Relaxed structures: CoFe

In CoFe, every Fe atom was replaced by Mn, Cu or Ru. Each began in the structure of CoFe, and the atoms and the lattice relaxed within its symmetry.

CoFe (P-3m1), spin-polarized, relaxed in PBEsol:
{"group": "P-3m1", "cell": {"a": 3.953, "c": 9.706}, "sites": [["Co", "2c", 0, 0, 0.3731], ["Co", "2d", "1/3", "2/3", 0.047], ["Co", "2d", "1/3", "2/3", 0.7917], ["Fe", "2c", 0, 0, 0.1232], ["Fe", "2d", "1/3", "2/3", 0.2914], ["Fe", "2d", "1/3", "2/3", 0.5426]]}

CoFe (P-3m1), spin-polarized, relaxed in HSE06:
{"group": "P-3m1", "cell": {"a": 4.062, "c": 9.945}, "sites": [["Co", "2c", 0, 0, 0.376], ["Co", "2d", "1/3", "2/3", 0.0419], ["Co", "2d", "1/3", "2/3", 0.7933], ["Fe", "2c", 0, 0, 0.1265], ["Fe", "2d", "1/3", "2/3", 0.2887], ["Fe", "2d", "1/3", "2/3", 0.55]]}

CoMn (P-3m1), spin-polarized, relaxed in PBEsol:
{"group": "P-3m1", "cell": {"a": 3.933, "c": 9.702}, "sites": [["Co", "2c", 0, 0, 0.3735], ["Co", "2d", "1/3", "2/3", 0.0437], ["Co", "2d", "1/3", "2/3", 0.79], ["Mn", "2c", 0, 0, 0.1257], ["Mn", "2d", "1/3", "2/3", 0.2932], ["Mn", "2d", "1/3", "2/3", 0.5353]]}

CoMn (P-3m1), spin-polarized, relaxed in HSE06 (doubtful):
{"group": "P-3m1", "cell": {"a": 4.212, "c": 10.409}, "sites": [["Co", "2c", 0, 0, 0.3876], ["Co", "2d", "1/3", "2/3", 0.0197], ["Co", "2d", "1/3", "2/3", 0.7962], ["Mn", "2c", 0, 0, 0.1376], ["Mn", "2d", "1/3", "2/3", 0.2873], ["Mn", "2d", "1/3", "2/3", 0.5601]]}

CoCu (P-3m1), spin-polarized, unstable to distortion according to a learned potential, relaxed in PBEsol (doubtful):
{"group": "P-3m1", "cell": {"a": 3.969, "c": 9.624}, "sites": [["Co", "2c", 0, 0, 0.3773], ["Co", "2d", "1/3", "2/3", 0.0312], ["Co", "2d", "1/3", "2/3", 0.7892], ["Cu", "2c", 0, 0, 0.1244], ["Cu", "2d", "1/3", "2/3", 0.2877], ["Cu", "2d", "1/3", "2/3", 0.537]]}

CoCu (P-3m1), spin-polarized, unstable to distortion according to a learned potential, relaxed in r2SCAN:
{"group": "P-3m1", "cell": {"a": 4.017, "c": 9.699}, "sites": [["Co", "2c", 0, 0, 0.3771], ["Co", "2d", "1/3", "2/3", 0.0319], ["Co", "2d", "1/3", "2/3", 0.7917], ["Cu", "2c", 0, 0, 0.1237], ["Cu", "2d", "1/3", "2/3", 0.2898], ["Cu", "2d", "1/3", "2/3", 0.5395]]}

CoCu (P-3m1), spin-polarized, unstable to distortion according to a learned potential, relaxed in HSE06:
{"group": "P-3m1", "cell": {"a": 4.153, "c": 9.979}, "sites": [["Co", "2c", 0, 0, 0.3724], ["Co", "2d", "1/3", "2/3", 0.0484], ["Co", "2d", "1/3", "2/3", 0.7964], ["Cu", "2c", 0, 0, 0.1235], ["Cu", "2d", "1/3", "2/3", 0.2968], ["Cu", "2d", "1/3", "2/3", 0.5444]]}

CoRu (P-3m1), spin-polarized, unstable to distortion according to a learned potential, relaxed in PBEsol:
{"group": "P-3m1", "cell": {"a": 4.09, "c": 10.01}, "sites": [["Co", "2c", 0, 0, 0.3848], ["Co", "2d", "1/3", "2/3", 0.0459], ["Co", "2d", "1/3", "2/3", 0.8131], ["Ru", "2c", 0, 0, 0.1317], ["Ru", "2d", "1/3", "2/3", 0.2958], ["Ru", "2d", "1/3", "2/3", 0.5607]]}

CoRu (P-3m1), spin-polarized, unstable to distortion according to a learned potential, relaxed in HSE06 (doubtful):
{"group": "P-3m1", "cell": {"a": 4.225, "c": 10.35}, "sites": [["Co", "2c", 0, 0, 0.3741], ["Co", "2d", "1/3", "2/3", 0.0388], ["Co", "2d", "1/3", "2/3", 0.7953], ["Ru", "2c", 0, 0, 0.1266], ["Ru", "2d", "1/3", "2/3", 0.2877], ["Ru", "2d", "1/3", "2/3", 0.5479]]}

CoRu (P-3m1), held on the lattice of CoFe, spin-polarized, relaxed in PBEsol:
{"group": "P-3m1", "cell": {"a": 3.953, "c": 9.706}, "sites": [["Co", "2c", 0, 0, 0.3853], ["Co", "2d", "1/3", "2/3", 0.0464], ["Co", "2d", "1/3", "2/3", 0.8148], ["Ru", "2c", 0, 0, 0.1317], ["Ru", "2d", "1/3", "2/3", 0.2939], ["Ru", "2d", "1/3", "2/3", 0.5625]]}

CoRu (P-3m1), held on the lattice of CoFe, spin-polarized, relaxed in HSE06 (doubtful):
{"group": "P-3m1", "cell": {"a": 4.062, "c": 9.945}, "sites": [["Co", "2c", 0, 0, 0.3764], ["Co", "2d", "1/3", "2/3", 0.0379], ["Co", "2d", "1/3", "2/3", 0.7973], ["Ru", "2c", 0, 0, 0.1268], ["Ru", "2d", "1/3", "2/3", 0.2907], ["Ru", "2d", "1/3", "2/3", 0.5447]]}
